Relaxed structures: Cd2HgTe3

Biaxial strain was applied to Cd2HgTe3 in the (001) plane. Positive strain is tensile. The atoms and the rest of the lattice relaxed, so that the only stress is the imposed one.

Cd2HgTe3 (C222), +1% biaxial strain in the (001) plane, relaxed in PBE (VASP):
{"group": "C222", "cell": {"a": 6.698, "b": 20.09, "c": 6.544}, "sites": [["Cd", "2a", 0, 0, 0], ["Cd", "2c", 0, 0.5, 0.5], ["Cd", "4h", 0, 0.1665, 0.5], ["Hg", "4g", 0, 0.3334, 0], ["Te", "4k", 0.25, 0.25, 0.7484], ["Te", "8l", 0.2492, 0.083, 0.2509]]}

Cd2HgTe3 (C222), +2% biaxial strain in the (001) plane, relaxed in PBE (VASP):
{"group": "C222", "cell": {"a": 6.765, "b": 20.289, "c": 6.457}, "sites": [["Cd", "2a", 0, 0, 0], ["Cd", "2c", 0, 0.5, 0.5], ["Cd", "4h", 0, 0.1665, 0.5], ["Hg", "4g", 0, 0.3333, 0], ["Te", "4k", 0.25, 0.25, 0.7482], ["Te", "8l", 0.2492, 0.083, 0.2509]]}

Cd2HgTe3 (C222), +3% biaxial strain in the (001) plane, relaxed in PBE (VASP):
{"group": "C222", "cell": {"a": 6.831, "b": 20.488, "c": 6.368}, "sites": [["Cd", "2a", 0, 0, 0], ["Cd", "2c", 0, 0.5, 0.5], ["Cd", "4h", 0, 0.1664, 0.5], ["Hg", "4g", 0, 0.3333, 0], ["Te", "4k", 0.25, 0.25, 0.7481], ["Te", "8l", 0.2493, 0.083, 0.2509]]}

Cd2HgTe3 (C222), +3% biaxial strain in the (001) plane, other dimensions held, relaxed in PBE (VASP):
{"group": "C222", "cell": {"a": 6.831, "b": 20.488, "c": 6.631}, "sites": [["Cd", "2a", 0, 0, 0], ["Cd", "2c", 0, 0.5, 0.5], ["Cd", "4h", 0, 0.1665, 0.5], ["Hg", "4g", 0, 0.3334, 0], ["Te", "4k", 0.25, 0.25, 0.7484], ["Te", "8l", 0.2491, 0.083, 0.2509]]}
